Tetragonal LaCuIrP2 from first principles

LaCuIrP2 was built from LaRuIrP2 (I-4m2) by replacing Ru by Cu.

How was it computed?
The geometry is from PBEsol (our DFT code, 420 eV cutoff) under symmetry constraints. Values from the hybrid HSE06 (our DFT code) follow a separate relaxation.

Computing times, on virtual CPUs of a shared AMD EPYC server
Method | k-points | One run
PBEsol (our DFT code) | 10×10×10 | 36 s on 1 CPU
HSE06 (our DFT code) | 8×8×8 | 64 s on 4 CPUs
One run is the wall time to compute the 5-atom cell from scratch, at fixed geometry with those k-points, plus any analysis of its bands, orbitals and charges, which differs between methods.

The formation energy's elemental references include orthorhombic P. The plasma energy is the unscreened one, from the bands' slopes on the Fermi surface, which was sampled on a fine grid of its own, and not on the k-mesh. It is not the plasmon's energy, which is shifted by transitions between bands. Among metals that have been measured, Drude fits to optical data mostly come within 10% of such values for simple and noble metals. They are up to about 40% lower for transition metals and their compounds, and lower still for strongly correlated ones. The mean over directions is a root mean square. Spin-orbit coupling can matter with Ir: in tests on metals with 5d elements, it lowered the plasma energy by 5% typically and 17% at most. The resistivity is only the part that phonons cause in a perfect, ordered crystal, by the Boltzmann equation with harmonic phonons and no thermal expansion. In tests, half of 74 compounds measured 1.1 to 2 times r2SCAN's value, or 1.2 to 2.1 times PBEsol's, in part from their defects. A quarter measured more, carbides often several times as much, and a few about a third less than was computed. Spin-orbit coupling is left out, and can matter with Ir: in tests with Ta, W, Re, Ir and Pt, leaving it out put the resistivity 4 to 36% low. With a mean free path under about 3 nm a real metal's resistivity begins to saturate. That is left out, and may be why PBEsol puts titanium's and vanadium's about 25% high. The mean over directions is the inverse of the mean conductivity, and is near a polycrystal's value. HSE06 tends to make a metal's bands too wide and its moments too large, so a GGA is often nearer to measurement.

Where are the atoms?
The crystal is tetragonal (I-4m2). Its primitive cell in extended XYZ format, in Å:
5
Lattice="0 -4.0255 0 -4.0255 0 0 2.0127 -2.0127 -5.0226" pbc="T T T"
P -2.013 -2.013 -1.225
P 0 -4.025 -3.798
Cu 0 -2.013 -2.511
La 0 0 0
Ir -2.013 -4.025 -2.511

What does the calculation predict?
Property | PBEsol | HSE06
Formation energy (eV/atom) | −0.850 | −0.917
Volume per atom (Å³) | 16.28 | 16.51
Resistivity from phonons at 300 K (mean over directions), in μΩ cm | 74.7 | n/a
Drude plasma energy (mean over directions), in eV | 3.75 | n/a

It has no band gap in PBEsol. It has none in HSE06 either. Local-orbital vdW-DF2 in the program SIESTA disagrees on the volume per atom, giving 19.34 Å³.

What is known of its stability?
At 0 K, PBEsol finds no imaginary vibration in a supercell of 320 atoms.